Computed properties of In3Au3AlAs7 (R3m)

In3Au3AlAs7 was derived from In3Ga3AlSb7 (R3m; itself made from InSb by substitution) by replacing Sb by As, then replacing Ga by Au.

PBEsol: plane-wave DFT, gave the structure
MACE-MPA-0: machine-learned potential, relaxed for itself
r2SCAN: meta-GGA DFT, relaxed for itself

Computing times, on virtual CPUs of a shared Intel Xeon server
Method | k-points | One run
PBEsol | 9×9×9 | 3.6 min on 4 CPUs
r2SCAN | 9×9×9 | 5.3 min on 2 CPUs
HISS | 5×5×5 | 2.2 min on 12 CPUs
HSE06 | 5×5×5 | 2.2 min on 12 CPUs
MACE-MPA-0 | n/a | under 1 s on 1 CPU
One run is the wall time to compute the 14-atom cell from scratch, at fixed geometry with those k-points, plus any analysis of its bands, orbitals and charges, which differs between methods.

The density of states is a broadened average over interpolated bands, and can be 20% or more from the value at the Fermi level itself.

The crystal is trigonal (R3m). Its primitive cell in extended XYZ format, in Å:
14
Lattice="-4.1745 0 0 2.0873 -3.6153 0 2.0873 1.2051 23.5229" pbc="T T T"
Al 0 -2.41 23.328
Au 0 0 20.312
Au 2.087 -1.205 17.09
Au -2.087 -1.205 6.678
In 0 -2.41 13.622
In 0 0 10.018
In 0 -2.41 3.182
As 0 -2.41 20.847
As 0 0 17.796
As 2.087 -1.205 14.609
As 0 -2.41 10.993
As 0 0 7.378
As -2.087 -1.205 4.165
As 0 -2.41 0.524

Method | Formation energy (eV/atom) | Volume per atom (Å³) | Bulk modulus (GPa) | Density of states within 0.4 eV of E_F (states/eV per atom)
PBEsol | 0.023 | 25.36 | n/a | 0.45
MACE-MPA-0 | −0.036 | 26.93 | 58 | n/a
r2SCAN | −0.089 | 25.69 | n/a | 0.44

It has no band gap in PBEsol, and the states at the Fermi level are mainly As p.

At 0 K, MACE-MPA-0 finds no imaginary vibration in a supercell of 56 atoms. In PBEsol it is unstable against its elements.